Relaxed structures: SnGe4SiN8

In SnGe4SiN8, every Sn atom was replaced by Zr or Pb. Each began in the structure of SnGe4SiN8, and the atoms and the lattice relaxed within its symmetry.

SnGe4SiN8 (I-4), relaxed in r2SCAN (VASP):
{"group": "I-4", "cell": {"a": 6.869, "c": 6.892}, "sites": [["Ge", "8g", 0.1206, 0.7475, 0.8805], ["N", "8g", 0.0308, 0.2866, 0.1061], ["N", "8g", 0.0309, 0.2353, 0.6648], ["Si", "2c", 0, 0.5, 0.25], ["Sn", "2b", 0, 0, 0.5]]}

SnGe4SiN8 (I-4), relaxed in PBEsol (VASP):
{"group": "I-4", "cell": {"a": 6.862, "c": 6.895}, "sites": [["Ge", "8g", 0.1203, 0.7476, 0.8806], ["N", "8g", 0.0293, 0.2368, 0.6633], ["N", "8g", 0.03, 0.2851, 0.1069], ["Si", "2c", 0, 0.5, 0.25], ["Sn", "2b", 0, 0, 0.5]]}

SnGe4SiN8 (I-4), relaxed in SCAN (VASP):
{"group": "I-4", "cell": {"a": 6.889, "c": 6.905}, "sites": [["Ge", "8g", 0.1213, 0.7475, 0.8809], ["N", "8g", 0.0295, 0.2354, 0.6636], ["N", "8g", 0.0299, 0.2868, 0.1073], ["Si", "2c", 0, 0.5, 0.25], ["Sn", "2b", 0, 0, 0.5]]}

SnGe4SiN8 (I-4), relaxed in SCAN+rVV10 (VASP):
{"group": "I-4", "cell": {"a": 6.85, "c": 6.879}, "sites": [["Ge", "8g", 0.1208, 0.7474, 0.8804], ["N", "8g", 0.0302, 0.2861, 0.1065], ["N", "8g", 0.0302, 0.2359, 0.6644], ["Si", "2c", 0, 0.5, 0.25], ["Sn", "2b", 0, 0, 0.5]]}

ZrGe4SiN8 (I-4), relaxed in PBEsol (VASP):
{"group": "I-4", "cell": {"a": 6.919, "c": 6.87}, "sites": [["Ge", "8g", 0.1183, 0.7459, 0.8808], ["N", "8g", 0.0312, 0.2375, 0.6632], ["N", "8g", 0.0312, 0.2841, 0.1089], ["Si", "2c", 0, 0.5, 0.25], ["Zr", "2b", 0, 0, 0.5]]}

ZrGe4SiN8 (I-4), relaxed in SCAN+rVV10 (VASP):
{"group": "I-4", "cell": {"a": 6.91, "c": 6.847}, "sites": [["Ge", "8g", 0.1184, 0.7454, 0.881], ["N", "8g", 0.0315, 0.2377, 0.664], ["N", "8g", 0.0315, 0.2846, 0.1091], ["Si", "2c", 0, 0.5, 0.25], ["Zr", "2b", 0, 0, 0.5]]}

PbGe4SiN8 (I-4), relaxed in PBEsol (VASP):
{"group": "I-4", "cell": {"a": 6.896, "c": 6.994}, "sites": [["Ge", "8g", 0.1171, 0.7478, 0.882], ["N", "8g", 0.0311, 0.2849, 0.1076], ["N", "8g", 0.0313, 0.2439, 0.6676], ["Pb", "2b", 0, 0, 0.5], ["Si", "2c", 0, 0.5, 0.25]]}

PbGe4SiN8 (I-4), relaxed in SCAN (VASP):
{"group": "I-4", "cell": {"a": 6.934, "c": 7.013}, "sites": [["Ge", "8g", 0.1179, 0.748, 0.8827], ["N", "8g", 0.0307, 0.2861, 0.1086], ["N", "8g", 0.0314, 0.2448, 0.6687], ["Pb", "2b", 0, 0, 0.5], ["Si", "2c", 0, 0.5, 0.25]]}

PbGe4SiN8 (I-4), relaxed in SCAN+rVV10 (VASP):
{"group": "I-4", "cell": {"a": 6.88, "c": 6.98}, "sites": [["Ge", "8g", 0.1171, 0.7477, 0.8822], ["N", "8g", 0.031, 0.2853, 0.1077], ["N", "8g", 0.0317, 0.2439, 0.6683], ["Pb", "2b", 0, 0, 0.5], ["Si", "2c", 0, 0.5, 0.25]]}
